Relaxed structures: GaBAs2

One point defect at a time was put into GaBAs2: As-on-B antisite; As-on-Ga antisite. The perfect cell has 28 atoms. Its lattice was held, and the atoms relaxed.

GaBAs2 (R3m), relaxed in r2SCAN:
{"group": "R3m", "cell": {"a": 3.695, "c": 18.394}, "sites": [["As", "3a", 0, 0, 0.3669], ["As", "3a", 0, 0, 0.8857], ["B", "3a", 0, 0, 0.9981], ["Ga", "3a", 0, 0, 0.4993]]}

A neutral As-on-B antisite in GaBAs2 (R3m), 28-atom cell, relaxed in r2SCAN:
{"group": "R3", "cell": {"a": 9.776, "c": 18.394}, "sites": [["As", "3a", 0, 0, 0.0101], ["As", "3a", 0, 0, 0.3651], ["As", "3a", 0, 0, 0.8784], ["As", "9b", 0.0459, 0.4382, 0.7016], ["As", "9b", 0.0462, 0.2345, 0.5548], ["As", "9b", 0.1372, 0.7055, 0.3669], ["As", "9b", 0.1454, 0.7141, 0.883], ["B", "9b", 0.0327, 0.2259, 0.6664], ["B", "9b", 0.1485, 0.7083, 0.9959], ["Ga", "3a", 0, 0, 0.4979], ["Ga", "9b", 0.0499, 0.2452, 0.1648], ["Ga", "9b", 0.1393, 0.7173, 0.4993]]}

A neutral As-on-B antisite in GaBAs2 (R3m), 28-atom cell, relaxed in PBEsol:
{"group": "R3", "cell": {"a": 9.728, "c": 18.374}, "sites": [["As", "3a", 0, 0, 0.01], ["As", "3a", 0, 0, 0.3647], ["As", "3a", 0, 0, 0.8779], ["As", "9b", 0.0451, 0.4379, 0.7015], ["As", "9b", 0.046, 0.2342, 0.5554], ["As", "9b", 0.137, 0.7054, 0.3665], ["As", "9b", 0.1453, 0.7145, 0.8836], ["B", "9b", 0.0331, 0.2258, 0.6668], ["B", "9b", 0.147, 0.7071, 0.9961], ["Ga", "3a", 0, 0, 0.4974], ["Ga", "9b", 0.0502, 0.2451, 0.1646], ["Ga", "9b", 0.1392, 0.7181, 0.4987]]}

A neutral As-on-Ga antisite in GaBAs2 (R3m), 28-atom cell, relaxed in r2SCAN:
{"group": "R3", "cell": {"a": 9.776, "c": 18.394}, "sites": [["As", "3a", 0, 0, 0.1718], ["As", "3a", 0, 0, 0.6358], ["As", "3a", 0, 0, 0.7885], ["As", "9b", 0.0461, 0.2396, 0.8436], ["As", "9b", 0.0494, 0.2396, 0.3198], ["As", "9b", 0.1428, 0.7204, 0.1695], ["As", "9b", 0.1435, 0.7175, 0.6528], ["B", "3a", 0, 0, 0.2849], ["B", "9b", 0.0481, 0.2379, 0.9545], ["B", "9b", 0.1457, 0.7144, 0.2807], ["Ga", "9b", 0.0535, 0.2394, 0.4515], ["Ga", "9b", 0.1457, 0.7192, 0.784]]}

A neutral As-on-Ga antisite in GaBAs2 (R3m), 28-atom cell, relaxed in PBEsol:
{"group": "R3", "cell": {"a": 9.728, "c": 18.374}, "sites": [["As", "3a", 0, 0, 0.0295], ["As", "3a", 0, 0, 0.4941], ["As", "3a", 0, 0, 0.644], ["As", "9b", 0.046, 0.24, 0.7008], ["As", "9b", 0.049, 0.2391, 0.1764], ["As", "9b", 0.1433, 0.7169, 0.5094], ["As", "9b", 0.1434, 0.7208, 0.0277], ["B", "3a", 0, 0, 0.1422], ["B", "9b", 0.048, 0.2376, 0.8115], ["B", "9b", 0.1444, 0.7147, 0.1387], ["Ga", "9b", 0.0538, 0.2391, 0.3082], ["Ga", "9b", 0.1455, 0.7189, 0.6407]]}
